Relaxed structures: Zr4GaSnC2

One point defect at a time was put into Zr4GaSnC2: Zr-on-Ga antisite; Sn-on-Ga antisite. The perfect cell has 32 atoms. Its lattice was held, and the atoms relaxed.

A neutral Zr-on-Ga antisite in Zr4GaSnC2 (P-6m2), 32-atom cell, relaxed in r2SCAN (doubtful: the result may have an error that comes from the set-up or the analysis):
{"group": "P-6m2", "cell": {"a": 6.712, "c": 14.376}, "sites": [["C", "2h", "1/3", "2/3", 0.2489], ["C", "6n", 0.3354, 0.1677, 0.2475], ["Ga", "3j", 0.0322, 0.5161, 0], ["Sn", "1f", "2/3", "1/3", 0.5], ["Sn", "3k", 0.1671, 0.3342, 0.5], ["Zr", "1a", 0, 0, 0], ["Zr", "2g", 0, 0, 0.3341], ["Zr", "2i", "2/3", "1/3", 0.1538], ["Zr", "6n", 0.1674, 0.3347, 0.1614], ["Zr", "6n", 0.5012, 0.0024, 0.3333]]}

A neutral Zr-on-Ga antisite in Zr4GaSnC2 (P-6m2), 32-atom cell, relaxed in PBEsol (doubtful: the result may have an error that comes from the set-up or the analysis):
{"group": "P-6m2", "cell": {"a": 6.643, "c": 14.306}, "sites": [["C", "2h", "1/3", "2/3", 0.2482], ["C", "6n", 0.3349, 0.1675, 0.2469], ["Ga", "3j", 0.0271, 0.5135, 0], ["Sn", "1f", "2/3", "1/3", 0.5], ["Sn", "3k", 0.1671, 0.3343, 0.5], ["Zr", "1a", 0, 0, 0], ["Zr", "2g", 0, 0, 0.3339], ["Zr", "2i", "2/3", "1/3", 0.1543], ["Zr", "6n", 0.1675, 0.3349, 0.1609], ["Zr", "6n", 0.501, 0.0021, 0.3333]]}

A neutral Sn-on-Ga antisite in Zr4GaSnC2 (P-6m2), 32-atom cell, relaxed in r2SCAN (doubtful: the result may have an error that comes from the set-up or the analysis):
{"group": "P-6m2", "cell": {"a": 6.712, "c": 14.376}, "sites": [["C", "2g", 0, 0, 0.2467], ["C", "6n", 0.0003, 0.5002, 0.2453], ["Ga", "3j", 0.1649, 0.3299, 0], ["Sn", "1d", "1/3", "2/3", 0.5], ["Sn", "1e", "2/3", "1/3", 0], ["Sn", "3k", 0.3336, 0.1668, 0.5], ["Zr", "2h", "1/3", "2/3", 0.1577], ["Zr", "2i", "2/3", "1/3", 0.332], ["Zr", "6n", 0.1671, 0.3342, 0.3326], ["Zr", "6n", 0.3299, 0.165, 0.1595]]}

A neutral Sn-on-Ga antisite in Zr4GaSnC2 (P-6m2), 32-atom cell, relaxed in PBEsol (doubtful: the result may have an error that comes from the set-up or the analysis):
{"group": "P-6m2", "cell": {"a": 6.643, "c": 14.306}, "sites": [["C", "2h", "1/3", "2/3", 0.2468], ["C", "6n", 0.3336, 0.1668, 0.2454], ["Ga", "3j", 0.0022, 0.5011, 0], ["Sn", "1a", 0, 0, 0], ["Sn", "1f", "2/3", "1/3", 0.5], ["Sn", "3k", 0.1665, 0.3331, 0.5], ["Zr", "2g", 0, 0, 0.3321], ["Zr", "2i", "2/3", "1/3", 0.1581], ["Zr", "6n", 0.1683, 0.3365, 0.1597], ["Zr", "6n", 0.5004, 0.0008, 0.3326]]}
